Relaxed structures: TaNb3

Films of TaNb3 with (110) faces were cut to different thicknesses. Each has the bulk's composition, and bare surfaces. The in-plane lattice was held at the bulk's, and all atoms relaxed.

The (110) surface of TaNb3 (Fm-3m), 4.7 Å film, relaxed in PBE (VASP):
8
Lattice="6.6214 0 0 0 4.682 0 0 0 15.341" pbc="T T F"
Nb 1.661 0 6.564
Nb 4.96 0 6.564
Nb 0 2.341 6.628
Ta 3.311 2.341 6.641
Ta 0 0 8.7
Nb 3.311 0 8.713
Nb 1.65 2.341 8.777
Nb 4.972 2.341 8.777

The (110) surface of TaNb3 (Fm-3m), 7.0 Å film, relaxed in PBE (VASP):
12
Lattice="6.6214 0 0 0 4.682 0 0 0 17.682" pbc="T T F"
Nb 1.657 0 6.547
Nb 4.964 0 6.547
Nb 0 2.341 6.585
Ta 3.311 2.341 6.591
Ta 0 0 8.841
Nb 3.311 0 8.841
Nb 1.658 2.341 8.841
Nb 4.963 2.341 8.841
Nb 1.657 0 11.135
Nb 4.964 0 11.135
Nb 0 2.341 11.097
Ta 3.311 2.341 11.091

The (110) surface of TaNb3 (Fm-3m), 9.4 Å film, relaxed in PBE (VASP):
16
Lattice="6.6214 0 0 0 4.682 0 0 0 20.0231" pbc="T T F"
Nb 1.662 0 6.588
Nb 4.96 0 6.588
Nb 0 2.341 6.615
Ta 3.311 2.341 6.621
Ta 0 0 8.827
Nb 3.311 0 8.83
Nb 1.654 2.341 8.833
Nb 4.967 2.341 8.833
Nb 1.656 0 11.19
Nb 4.965 0 11.19
Nb 0 2.341 11.193
Ta 3.311 2.341 11.196
Ta 0 0 13.402
Nb 3.311 0 13.408
Nb 1.649 2.341 13.435
Nb 4.972 2.341 13.435

The (110) surface of TaNb3 (Fm-3m), 11.7 Å film, relaxed in PBE (VASP):
20
Lattice="6.6214 0 0 0 4.682 0 0 0 22.3641" pbc="T T F"
Nb 1.661 0 6.589
Nb 4.96 0 6.589
Nb 0 2.341 6.608
Ta 3.311 2.341 6.615
Ta 0 0 8.83
Nb 3.311 0 8.835
Nb 1.655 2.341 8.838
Nb 4.967 2.341 8.838
Nb 1.656 0 11.182
Nb 4.965 0 11.182
Nb 0 2.341 11.182
Ta 3.311 2.341 11.182
Ta 0 0 13.534
Nb 3.311 0 13.529
Nb 1.655 2.341 13.526
Nb 4.967 2.341 13.526
Ta 3.311 2.341 15.749
Nb 1.661 0 15.775
Nb 4.96 0 15.775
Nb 0 2.341 15.756
